Relaxed structures from a DFT study of Y on Al's site in AlN (P63mc)

They can include metastable forms and reference structures, such as a clean host or a free molecule. Learned potentials proposed many of the starting structures, and made any amorphous part.

A periodic cell (Al31N32Y, charge +1, net moment 1 μB), relaxed in DD-RSH-CAM:
64
Lattice="7.7677 2.6908 -4.9791 -1.5535 8.0724 -4.9791 7.7677 2.6908 4.9791" pbc="T T T"
N 4.657 9.873 -8.052
N 7.772 9.862 -8.047
Al 3.119 8.959 -7.461
Al 6.206 8.986 -7.477
N 7.765 6.699 -5.704
N 4.682 6.251 -5.556
N 3.157 8.945 -5.567
N 6.21 9.01 -5.578
N 9.335 8.994 -5.575
N 10.856 11.619 -5.567
Y 7.765 4.574 -5.088
Al 3.107 7.158 -4.979
Al 4.658 9.871 -4.966
Al 7.773 9.859 -4.968
Al 10.882 9.868 -4.962
Al 12.385 12.511 -4.972
Al 6.104 7.284 -4.93
Al 9.425 7.27 -4.931
N 1.578 4.496 -3.092
N 4.656 4.47 -3.064
N 10.876 4.464 -3.067
N 3.113 7.163 -3.087
N 6.214 7.163 -3.059
N 9.306 7.154 -3.066
N 12.394 7.176 -3.086
N 4.66 9.835 -3.086
N 7.77 9.831 -3.087
N 10.87 9.854 -3.066
N 13.942 9.887 -3.096
N 7.765 4.487 -2.89
Al 3.105 3.57 -2.483
Al 1.566 6.284 -2.495
Al 4.649 6.261 -2.483
Al 10.866 6.253 -2.478
Al 3.11 8.944 -2.48
Al 6.214 8.972 -2.471
Al 9.323 8.958 -2.474
Al 12.42 8.958 -2.484
Al 6.197 3.576 -2.429
Al 9.333 3.572 -2.426
Al 7.76 6.286 -2.396
N 1.744 0.774 -0.651
N 13.79 6.158 -0.652
N 3.091 3.561 -0.577
N 4.647 6.266 -0.589
N 10.834 6.25 -0.591
N 9.348 8.926 -0.589
N 6.211 8.976 -0.579
N 6.196 3.584 -0.532
N 9.324 3.576 -0.529
N 7.749 6.288 -0.506
Al 3.175 1.751 0.013
Al 4.648 4.484 0.011
Al 7.763 4.472 0.021
Al 10.883 4.47 0.009
Al 12.359 7.137 0.014
Al 6.176 7.188 -0.003
Al 9.332 7.164 0.002
Al 7.809 9.813 0.008
N 10.899 4.483 1.895
N 7.762 4.487 2.011
Al 7.759 6.347 2.318
Al 6.145 3.542 2.459
Al 9.385 3.541 2.459

A periodic cell (Al31N32Y, charge +2), relaxed in DD-RSH-CAM:
64
Lattice="7.7677 2.6908 -4.9791 -1.5535 8.0724 -4.9791 7.7677 2.6908 4.9791" pbc="T T T"
N 7.77 9.819 -8.07
N 4.636 9.739 -7.835
Al 3.074 8.889 -7.398
Al 6.235 8.931 -7.414
N 7.772 6.64 -5.709
Y 7.874 4.539 -5.559
N 6.241 9.009 -5.553
N 9.386 9.047 -5.581
N 4.707 6.249 -5.533
N 3.146 8.93 -5.529
N 10.96 11.734 -5.535
Al 3.116 7.151 -4.965
Al 6.203 7.25 -4.966
Al 9.327 7.277 -4.978
Al 4.68 9.778 -5.026
Al 7.797 9.86 -5.013
Al 10.893 9.93 -4.943
Al 4.612 4.562 -4.715
Al 12.483 12.49 -4.72
N 6.313 3.655 -4.497
N 7.464 4.318 -3.241
N 1.566 4.51 -3.152
N 10.841 4.472 -3.062
N 9.282 7.115 -3.086
N 3.1 7.218 -3.075
N 6.167 7.207 -3.07
N 12.377 7.197 -3.134
N 7.782 9.81 -3.133
N 10.856 9.828 -3.054
N 4.66 9.871 -3.105
N 13.939 9.877 -3.132
N 4.52 4.538 -2.835
Al -0.008 3.767 -2.601
Al 7.681 6.302 -2.551
Al 9.321 3.503 -2.544
Al 3.012 3.56 -2.451
Al 1.589 6.288 -2.494
Al 10.876 6.269 -2.485
Al 9.321 8.919 -2.49
Al 3.121 8.996 -2.463
Al 6.206 9.007 -2.48
Al 12.424 8.956 -2.474
Al 6.02 3.484 -2.394
Al 4.614 6.346 -2.429
N 1.872 0.708 -0.723
N 3.029 3.547 -0.566
N 9.334 3.612 -0.637
N 4.649 6.344 -0.567
N 7.773 6.263 -0.649
N 10.973 6.294 -0.577
N 9.375 8.9 -0.609
N 6.222 9.02 -0.573
N 6.193 3.605 -0.381
Al 4.531 4.561 -0.079
Al 9.37 7.151 -0.05
Al 3.187 1.755 0.024
Al 7.848 4.528 -0.037
Al 10.935 4.51 -0.027
Al 6.207 7.198 -0.029
Al 7.851 9.79 -0.012
Al 6.176 3.602 1.726
N 10.925 4.489 1.856
N 7.806 4.507 1.974
Al 9.483 3.483 2.384

A periodic cell (Al31N32Y, charge -4, net moment 2 μB), relaxed in DD-RSH-CAM:
64
Lattice="7.7677 2.6908 -4.9791 -1.5535 8.0724 -4.9791 7.7677 2.6908 4.9791" pbc="T T T"
N 4.615 9.843 -7.969
N 7.799 9.676 -7.805
Al 6.18 8.947 -7.408
Al 3.032 8.984 -7.398
N 7.708 6.558 -5.691
N 4.622 6.3 -5.531
N 9.416 8.915 -5.498
N 3.073 8.977 -5.493
N 6.129 8.996 -5.535
N 10.968 11.604 -5.498
Al 7.79 9.799 -5.093
Y 7.944 4.383 -4.958
Al 6.184 7.223 -4.973
Al 9.324 7.072 -4.916
Al 3.054 7.205 -4.92
Al 4.607 9.861 -4.934
Al 10.898 9.852 -4.913
Al 12.518 12.605 -4.915
Al -0.016 7.365 -4.849
N 7.761 9.79 -3.218
N 1.585 4.455 -3.069
N 4.666 4.484 -3.071
N 6.217 7.17 -3.071
N 12.384 7.237 -3.09
N 4.702 9.853 -3.068
N 13.906 9.873 -3.09
N 3.128 7.163 -3.024
N 9.318 7.227 -2.991
N 10.846 9.883 -3.013
N 11.054 4.551 -2.826
Al 9.388 3.548 -2.651
N 7.714 4.515 -2.613
Al 3.114 3.546 -2.485
Al 4.683 6.265 -2.467
Al 6.253 8.983 -2.485
Al 6.185 3.558 -2.401
Al 1.603 6.2 -2.388
Al 7.779 6.318 -2.401
Al 10.876 6.318 -2.43
Al 3.199 8.964 -2.388
Al 9.27 9.026 -2.42
Al 12.393 8.989 -2.45
N 1.801 0.753 -1.087
N 13.71 6.189 -0.711
N 3.147 3.578 -0.61
N 4.677 6.269 -0.576
N 10.809 6.337 -0.556
N 6.242 8.94 -0.609
N 6.147 3.56 -0.513
N 9.377 3.554 -0.538
N 7.757 6.35 -0.514
N 9.297 8.994 -0.514
Al 7.768 4.484 -0.186
Al 10.943 4.497 -0.114
Al 4.626 4.483 0.015
Al 6.198 7.205 0.015
Al 9.299 7.223 0.045
Al 12.371 7.176 0.006
Al 2.934 1.713 0.13
N 7.71 4.517 1.812
N 10.937 4.528 1.761
Al 9.34 3.576 2.156
Al 6.161 3.592 2.441
Al 7.737 6.322 2.441

A periodic cell (Al31N32Y, charge -2, net moment 2 μB), relaxed in DD-RSH-CAM:
64
Lattice="7.7677 2.6908 -4.9791 -1.5535 8.0724 -4.9791 7.7677 2.6908 4.9791" pbc="T T T"
N 4.673 9.863 -8.061
N 7.776 9.859 -8.049
Al 3.141 8.953 -7.463
Al 6.223 8.971 -7.464
N 7.755 6.731 -5.558
N 3.163 8.965 -5.569
N 9.381 9.035 -5.567
N 6.18 9.066 -5.573
N 10.873 11.6 -5.579
N 4.663 6.279 -5.517
Y 7.773 4.56 -5.246
Al 3.103 7.171 -4.979
Al 9.347 7.274 -4.953
Al 4.656 9.911 -4.966
Al 7.784 9.862 -4.983
Al 12.392 12.499 -4.975
Al 6.172 7.295 -4.947
Al 10.906 9.863 -4.948
N 1.541 4.506 -3.106
N 4.609 4.471 -3.066
N 10.88 4.475 -3.083
N 3.096 7.177 -3.089
N 9.322 7.184 -3.058
N 12.37 7.176 -3.121
N 7.795 9.842 -3.098
N 4.645 9.865 -3.088
N 13.985 9.9 -3.112
N 6.184 7.202 -3.048
N 10.922 9.846 -3.047
N 7.754 4.502 -2.927
Al 3.012 3.536 -2.461
Al 6.187 3.591 -2.49
Al 9.318 3.587 -2.484
Al 1.557 6.269 -2.479
Al 4.642 6.272 -2.498
Al 7.754 6.299 -2.472
Al 10.859 6.27 -2.497
Al 3.115 8.96 -2.487
Al 6.216 9.007 -2.489
Al 9.345 8.971 -2.475
Al -0.006 3.55 -2.433
Al 12.526 8.925 -2.442
N 1.823 0.696 -0.662
N 3.093 3.585 -0.561
N 6.166 3.597 -0.605
N 9.353 3.573 -0.602
N 13.711 6.096 -0.65
N 4.665 6.279 -0.601
N 7.752 6.285 -0.578
N 10.819 6.251 -0.606
N 9.362 8.907 -0.59
N 6.222 8.977 -0.593
Al 7.764 4.456 -0.055
Al 3.16 1.765 -0.011
Al 4.641 4.493 -0.013
Al 10.899 4.465 -0.026
Al 9.306 7.145 0.009
Al 12.355 7.141 0.01
Al 6.213 7.178 0
Al 7.824 9.792 0.009
N 7.771 4.361 1.809
N 10.947 4.466 1.847
Al 6.155 3.629 2.474
Al 9.386 3.611 2.459
